Relaxed structures from a DFT study of V on Si's site in SiC (F-43m)

They can include metastable forms, forms that only their symmetry keeps from distorting, and reference structures, such as a clean host or a free molecule. Many lattices were held, and may come from another functional.

A supercell with the defect (32 C, 31 Si and 1 V atoms, charge +1), relaxed in r2SCAN:
64
Lattice="0 8.7081 0 -8.7081 0 0 0 0 8.7081" pbc="T T T"
Si -4.354 0 0
V 0 0 0
Si -2.192 2.192 0.018
Si -4.354 4.354 0
Si 0 4.354 0
Si -6.516 6.516 0.018
C -7.598 1.11 1.11
C -3.269 1.09 1.09
C -5.441 3.267 1.089
C -1.09 3.27 1.09
C -7.618 5.439 1.09
C -3.267 5.441 1.089
C -5.438 7.618 1.09
C -1.11 7.598 1.11
Si -2.192 0.018 2.192
Si -4.356 2.18 2.18
Si -0.018 2.192 2.192
Si -6.528 4.352 2.18
Si -2.18 4.356 2.18
Si -8.69 6.516 2.192
Si -4.352 6.528 2.18
Si -6.516 8.69 2.192
C -5.441 1.089 3.267
C -1.09 1.09 3.27
C -7.619 3.267 3.267
C -3.266 3.266 3.266
C -5.442 5.442 3.266
C -1.089 5.441 3.267
C -7.618 7.618 3.27
C -3.267 7.619 3.267
Si -4.354 0 4.354
Si 0 0 4.354
Si -6.528 2.18 4.352
Si -2.18 2.18 4.356
Si -4.354 4.354 4.354
Si 0 4.354 4.354
Si -6.528 6.528 4.356
Si -2.18 6.528 4.352
C -7.618 1.09 5.439
C -3.267 1.089 5.441
C -5.442 3.266 5.442
C -1.089 3.267 5.441
C -7.619 5.441 5.441
C -3.266 5.442 5.442
C -5.441 7.619 5.441
C -1.09 7.618 5.439
Si -6.516 0.018 6.516
Si -8.69 2.192 6.516
Si -4.352 2.18 6.528
Si -6.528 4.356 6.528
Si -2.18 4.352 6.528
Si -4.356 6.528 6.528
Si -0.018 6.516 6.516
Si -2.192 8.69 6.516
C -5.438 1.09 7.618
C -1.11 1.11 7.598
C -7.618 3.27 7.618
C -3.267 3.267 7.619
C -5.441 5.441 7.619
C -1.09 5.439 7.618
C -7.598 7.598 7.598
C -3.269 7.618 7.618
Si -6.516 2.192 8.691
Si -2.192 6.516 8.691

A supercell with the defect (108 C, 107 Si and 1 V atoms, charge +1), relaxed in r2SCAN:
216
Lattice="0 13.0622 0 -13.0622 0 0 0 0 13.0622" pbc="T T T"
Si -8.701 0 0
Si -4.361 0 0
Si -6.531 2.179 0
Si -2.195 2.194 0.019
Si -4.358 4.359 0.003
Si 0 4.361 0
Si -10.884 6.531 0
Si -6.531 6.531 0
Si -2.178 6.531 0
Si -8.704 8.704 0.003
Si 0 8.702 0
Si -10.868 10.868 0.019
Si -6.531 10.884 0
C -11.952 1.11 1.112
C -7.62 1.088 1.089
C -3.271 1.09 1.091
C -9.795 3.268 1.089
C -5.444 3.267 1.089
C -1.091 3.27 1.091
C -11.974 5.443 1.089
C -7.619 5.443 1.089
C -3.267 5.444 1.089
C -9.796 7.618 1.089
C -5.443 7.619 1.089
C -1.089 7.619 1.089
C -11.972 9.791 1.091
C -7.618 9.795 1.089
C -3.267 9.795 1.089
C -9.792 11.972 1.091
C -5.443 11.973 1.089
C -1.109 11.954 1.109
Si -6.531 0 2.178
Si -2.194 0.018 2.194
Si -8.704 2.178 2.177
Si -4.362 2.182 2.182
Si -0.019 2.194 2.195
Si -10.884 4.358 2.177
Si -6.532 4.356 2.178
Si -2.182 4.362 2.182
Si -8.706 6.53 2.178
Si -4.356 6.532 2.178
Si 0 6.531 2.178
Si -10.88 8.701 2.182
Si -6.53 8.707 2.178
Si -2.177 8.705 2.177
Si -13.044 10.868 2.194
Si -8.701 10.88 2.182
Si -4.357 10.885 2.177
Si -10.868 13.044 2.195
C -9.794 1.089 3.268
C -5.444 1.089 3.267
C -1.091 1.09 3.271
C -11.973 3.268 3.268
C -7.621 3.266 3.266
C -3.267 3.266 3.267
C -9.797 5.442 3.266
C -5.443 5.443 3.266
C -1.089 5.444 3.267
C -11.974 7.618 3.267
C -7.619 7.619 3.266
C -3.266 7.62 3.266
C -9.796 9.795 3.267
C -5.442 9.797 3.266
C -1.089 9.795 3.267
C -11.972 11.972 3.271
C -7.618 11.973 3.267
C -3.267 11.973 3.267
Si -4.358 0.003 4.358
Si 0 0 4.361
Si -10.884 2.178 4.358
Si -6.532 2.179 4.356
Si -2.182 2.182 4.362
Si -8.707 4.355 4.355
Si -4.356 4.356 4.356
Si -0.003 4.359 4.358
Si -10.884 6.53 4.356
Si -6.531 6.531 4.355
Si -2.178 6.532 4.356
Si -13.059 8.704 4.358
Si -8.706 8.706 4.356
Si -4.355 8.708 4.355
Si -10.88 10.88 4.362
Si -6.53 10.884 4.356
Si -2.177 10.885 4.357
Si -8.704 13.059 4.358
C -11.974 1.088 5.443
C -7.619 1.089 5.443
C -3.267 1.089 5.444
C -9.797 3.266 5.442
C -5.443 3.266 5.443
C -1.089 3.267 5.444
C -11.973 5.443 5.443
C -7.62 5.442 5.443
C -3.266 5.443 5.443
C -9.796 7.619 5.443
C -5.443 7.62 5.443
C -1.089 7.619 5.443
C -11.974 9.795 5.444
C -7.619 9.796 5.443
C -3.266 9.797 5.442
C -9.796 11.973 5.444
C -5.443 11.973 5.443
C -1.089 11.973 5.443
Si -10.884 0 6.531
Si -6.531 0 6.531
Si -2.178 0 6.531
Si -8.706 2.179 6.53
Si -4.356 2.179 6.532
Si 0 2.179 6.531
Si -10.883 4.356 6.53
Si -6.531 4.355 6.531
Si -2.178 4.356 6.532
Si -8.707 6.531 6.531
Si -4.355 6.531 6.531
Si 0 6.531 6.531
Si -10.884 8.707 6.532
Si -6.531 8.707 6.531
Si -2.178 8.707 6.53
Si -8.706 10.884 6.532
Si -4.356 10.884 6.53
Si 0 10.884 6.531
C -9.796 1.089 7.618
C -5.443 1.089 7.619
C -1.089 1.088 7.62
C -11.973 3.267 7.618
C -7.619 3.266 7.619
C -3.266 3.266 7.621
C -9.796 5.443 7.619
C -5.443 5.442 7.62
C -1.089 5.443 7.619
C -11.973 7.619 7.619
C -7.62 7.62 7.62
C -3.266 7.619 7.619
C -9.797 9.797 7.621
C -5.443 9.796 7.619
C -1.089 9.795 7.618
C -11.974 11.974 7.62
C -7.619 11.973 7.619
C -3.267 11.973 7.618
Si -8.704 0.003 8.704
Si 0 0 8.701
Si -10.88 2.182 8.7
Si -6.53 2.179 8.706
Si -2.177 2.178 8.704
Si -13.059 4.359 8.704
Si -8.706 4.356 8.706
Si -4.355 4.355 8.707
Si -10.883 6.532 8.706
Si -6.531 6.531 8.707
Si -2.178 6.53 8.706
Si -8.707 8.708 8.707
Si -4.356 8.706 8.706
Si -0.003 8.704 8.704
Si -10.884 10.885 8.704
Si -6.532 10.884 8.706
Si -2.182 10.88 8.701
Si -4.358 13.059 8.704
C -11.972 1.09 9.792
C -7.618 1.089 9.796
C -3.268 1.089 9.794
C -9.796 3.267 9.796
C -5.442 3.266 9.797
C -1.089 3.268 9.795
C -11.973 5.444 9.796
C -7.619 5.443 9.796
C -3.266 5.442 9.797
C -9.797 7.62 9.797
C -5.443 7.619 9.796
C -1.089 7.618 9.796
C -11.973 9.794 9.794
C -7.621 9.797 9.797
C -3.267 9.795 9.796
C -9.795 11.974 9.795
C -5.444 11.973 9.796
C -1.091 11.972 9.792
Si -10.867 0.018 10.867
Si -6.531 0 10.884
Si -13.044 2.195 10.867
Si -8.7 2.182 10.88
Si -4.358 2.178 10.884
Si -10.88 4.362 10.88
Si -6.53 4.356 10.883
Si -2.177 4.358 10.884
Si -8.706 6.532 10.883
Si -4.356 6.53 10.884
Si 0 6.531 10.884
Si -10.884 8.705 10.884
Si -6.532 8.707 10.884
Si -2.182 8.701 10.88
Si -8.704 10.885 10.884
Si -4.362 10.88 10.88
Si -0.019 10.868 10.868
Si -2.195 13.044 10.868
C -9.792 1.09 11.972
C -5.443 1.088 11.974
C -1.112 1.11 11.952
C -11.972 3.27 11.972
C -7.618 3.267 11.973
C -3.268 3.268 11.973
C -9.796 5.444 11.973
C -5.443 5.443 11.973
C -1.089 5.443 11.974
C -11.974 7.619 11.974
C -7.619 7.619 11.973
C -3.267 7.618 11.974
C -9.794 9.794 11.973
C -5.444 9.795 11.974
C -1.091 9.791 11.972
C -11.952 11.95 11.952
C -7.62 11.974 11.974
C -3.271 11.972 11.972
Si -10.867 2.195 13.044
Si -2.194 10.868 13.044
V -13.06 0.002 13.06
Si -8.704 4.359 13.059
Si -4.358 8.704 13.059

A supercell with the defect (32 C, 31 Si and 1 V atoms, charge +1), relaxed in HSE06 with r2SCAN's correction to the forces for the k-mesh:
64
Lattice="0 8.6873 0 -8.6873 0 0 0 0 8.6873" pbc="T T T"
V -8.686 0.001 -0.001
Si -2.186 2.188 0.018
Si -4.343 4.345 -0.001
Si -6.5 6.502 0.018
C -7.586 1.102 1.103
C -3.263 1.086 1.088
C -5.43 3.257 1.087
C -1.088 3.261 1.088
C -7.601 5.424 1.088
C -3.26 5.428 1.087
C -5.426 7.599 1.088
C -1.105 7.583 1.105
Si -2.186 0.019 2.186
Si -4.345 2.176 2.174
Si -0.018 2.188 2.186
Si -6.512 4.342 2.174
Si -2.174 4.347 2.174
Si -8.668 6.502 2.186
Si -4.34 6.513 2.174
Si -6.5 8.669 2.186
C -5.43 1.086 3.259
C -1.088 1.086 3.263
C -7.602 3.257 3.259
C -3.259 3.257 3.259
C -5.43 5.428 3.259
C -1.087 5.428 3.26
C -7.601 7.599 3.263
C -3.26 7.6 3.26
Si -8.686 0.001 4.343
Si -4.343 0.001 4.343
Si -6.511 2.176 4.34
Si -2.174 2.176 4.345
Si -4.343 4.345 4.343
Si 0.001 4.345 4.343
Si -6.512 6.513 4.345
Si -2.174 6.513 4.34
C -7.601 1.087 5.426
C -3.259 1.086 5.43
C -5.43 3.257 5.43
C -1.087 3.257 5.43
C -7.602 5.428 5.43
C -3.259 5.428 5.43
C -5.43 7.6 5.43
C -1.088 7.599 5.426
Si -6.499 0.02 6.499
Si -8.667 2.188 6.499
Si -4.34 2.176 6.511
Si -6.512 4.347 6.511
Si -2.174 4.342 6.512
Si -4.345 6.513 6.512
Si -0.018 6.501 6.5
Si -2.186 8.669 6.5
C -5.426 1.087 7.601
C -1.103 1.102 7.586
C -7.601 3.261 7.601
C -3.259 3.257 7.602
C -5.43 5.428 7.602
C -1.088 5.424 7.601
C -7.586 7.585 7.586
C -3.263 7.599 7.601
Si -4.343 0.001 8.686
Si -6.499 2.188 8.667
Si -8.686 4.345 8.686
Si -2.186 6.502 8.668

A supercell with the defect (32 C, 31 Si and 1 V atoms, charge +1), relaxed in PBEsol with r2SCAN's correction to the forces for the k-mesh:
64
Lattice="0 8.7165 0 -8.7165 0 0 0 0 8.7165" pbc="T T T"
Si -2.192 2.194 0.018
Si -6.523 6.524 0.018
C -7.611 1.106 1.109
C -3.274 1.09 1.092
C -5.448 3.268 1.091
C -1.092 3.272 1.092
C -7.627 5.442 1.092
C -3.27 5.446 1.091
C -5.444 7.625 1.092
C -1.106 7.61 1.106
Si -2.192 0.02 2.192
Si -4.359 2.183 2.181
Si -0.018 2.194 2.192
Si -6.534 4.357 2.181
Si -2.181 4.361 2.181
Si -8.697 6.525 2.192
Si -4.355 6.535 2.181
Si -6.523 8.699 2.192
C -5.448 1.089 3.27
C -1.092 1.09 3.274
C -7.628 3.269 3.27
C -3.27 3.268 3.27
C -5.448 5.446 3.27
C -1.091 5.446 3.27
C -7.627 7.625 3.274
C -3.27 7.625 3.27
Si -8.716 0.001 4.357
Si -4.357 0.001 4.357
Si -6.533 2.183 4.355
Si -2.181 2.183 4.359
Si -8.715 4.359 4.357
Si -4.357 4.359 4.357
Si -6.534 6.535 4.359
Si -2.181 6.535 4.355
C -7.627 1.09 5.444
C -3.27 1.089 5.448
C -5.448 3.268 5.448
C -1.091 3.268 5.448
C -7.628 5.446 5.448
C -3.27 5.446 5.448
C -5.448 7.625 5.448
C -1.092 7.625 5.444
Si -6.523 0.019 6.523
Si -8.697 2.194 6.523
Si -4.355 2.183 6.534
Si -6.534 4.361 6.534
Si -2.181 4.357 6.534
Si -4.359 6.535 6.534
Si -0.018 6.524 6.523
Si -2.192 8.699 6.523
C -5.444 1.09 7.627
C -1.109 1.106 7.611
C -7.627 3.272 7.627
C -3.27 3.269 7.628
C -5.448 5.446 7.628
C -1.092 5.442 7.627
C -7.611 7.608 7.611
C -3.274 7.625 7.627
V -8.715 0.002 8.715
Si -4.357 0.001 8.716
Si -6.523 2.194 8.697
Si -8.716 4.359 8.716
Si -4.357 4.359 8.715
Si -2.192 6.525 8.697
